Monoclinic Li4Ti3Cr5O16 from first principles

The starting structure is Materials Project mp-771120.

VASP relaxed the atoms and the lattice in PBE+U, with PBE PAW potentials (Li_sv, O, Ti_pv, Cr_pv), a 520 eV cutoff, Gaussian smearing of 0.05 eV, U = 3.7 eV on Cr d and 5×5×3 k-points along the computed cell's own vectors. r2SCAN was run once at that geometry, with no U, from the same starting spins. Its potential for Cr has the 3p shell in the core. The spins are collinear and spin–orbit coupling is left out, so no moment has an orbital part. An atom's moment is the part within a sphere round it, so the atoms' moments needn't add up to the cell's. In a test, such moments on V to Ni lay typically 0.2 to 0.4 μB from measured ordered moments. In a test, a search of spin orders like the one below ended with antiparallel spins for three in four known antiferromagnets, and with parallel ones for seven in eight ferromagnets.

Computing times, on virtual CPUs of a shared server
Method | k-points | Work | Runs | Total CPU time
PBE+U (VASP) | 5×5×3 | 1 cell of 28 atoms, relaxed | 6 | 6 h
r2SCAN (VASP) | 5×5×3 | 1 cell of 28 atoms, fixed geometry | 1 | 1.9 h
A total includes any relaxation, mostly from another method's geometry, and further runs for band edges, spin states, other properties or references, whose cells and meshes can differ.

The PBE+U formation energy is against the pure elements, each relaxed by the same method but with no U on Cr. It includes the fitted corrections of Wang et al. (2021) that the Materials Project uses: −0.687 eV for each O and −1.999 eV for each Cr. In a test on known compounds, such values lay typically 0.05 eV per atom from measured enthalpies, and over 0.18 in one case of ten. It doesn't show whether the crystal is stable against other compounds.

Net spin moment of the 28-atom cell: PBE+U gives 14.00 μB, r2SCAN gives 13.99 μB
Formation energy: PBE+U gives −2.708 eV/atom
Volume: PBE+U gives 10.29 Å³ per atom

In PBE+U the state given has parallel spins, and a gap at the computed k-points. Its spins started with sizes of 0.6 μB on Ti and 4 μB on Cr. The crystal was first relaxed from a start with parallel spins, and two other patterns of signs were then tried at that geometry. The first state is the one given. The nearest other had antiparallel spins that don't cancel, with a net moment of 2.00 μB for this cell, and lay 29 meV per atom of Cr above it. An order that wasn't tried may lie lower. The relaxation kept the symmetry of the atoms and their starting spins. Any distortions of under 0.02 Å were then averaged out.

The crystal is monoclinic, Cm (No. 8), with a = 10.201 Å, b = 5.911 Å, c = 9.553 Å, β = 90.2°. These and the sites are of the conventional cell, and the computed one has 28 atoms.

Element | Site | Position | Spin moment in PBE+U (μB) | Spin moment in r2SCAN (μB)
Li | 2a | 0.6661, 0, 0.8925 | 0.00 | 0.00
Li | 2a | 0.9968, 0, 0.9947 | 0.00 | 0.00
Li | 2a | 0.0043, 0, 0.4981 | 0.00 | 0.00
Li | 2a | 0.3322, 0, 0.3958 | 0.00 | 0.00
O | 4b | 0.0826, 0.2459, 0.6022 | −0.04 | −0.01
O | 2a | 0.5197, 0, 0.3387 | −0.03 | −0.02
O | 2a | 0.6622, 0, 0.1031 | −0.01 | 0.00
O | 2a | 0.0018, 0, 0.3127 | −0.01 | 0.00
O | 2a | 0.0009, 0, 0.8097 | −0.01 | 0.01
O | 4b | 0.2378, 0.2777, 0.3408 | −0.03 | −0.01
O | 2a | 0.1653, 0, 0.1041 | −0.01 | −0.01
O | 2a | 0.8353, 0, 0.6058 | −0.23 | −0.18
O | 4b | 0.2593, 0.2202, 0.8399 | −0.04 | −0.02
O | 2a | 0.3282, 0, 0.6020 | −0.01 | 0.02
O | 4b | 0.4231, 0.2518, 0.1017 | −0.02 | 0.00
O | 2a | 0.4788, 0, 0.8344 | −0.10 | −0.06
Ti | 4b | 0.0847, 0.2525, 0.2135 | 0.04 | 0.05
Ti | 2a | 0.1702, 0, 0.7182 | 0.04 | 0.06
Cr | 2a | 0.6664, 0, 0.4857 | 2.95 | 2.85
Cr | 2a | 0.8299, 0, 0.2139 | 2.92 | 2.84
Cr | 2a | 0.3366, 0, 0.9831 | 2.97 | 2.91
Cr | 4b | 0.4151, 0.2466, 0.7096 | 2.70 | 2.61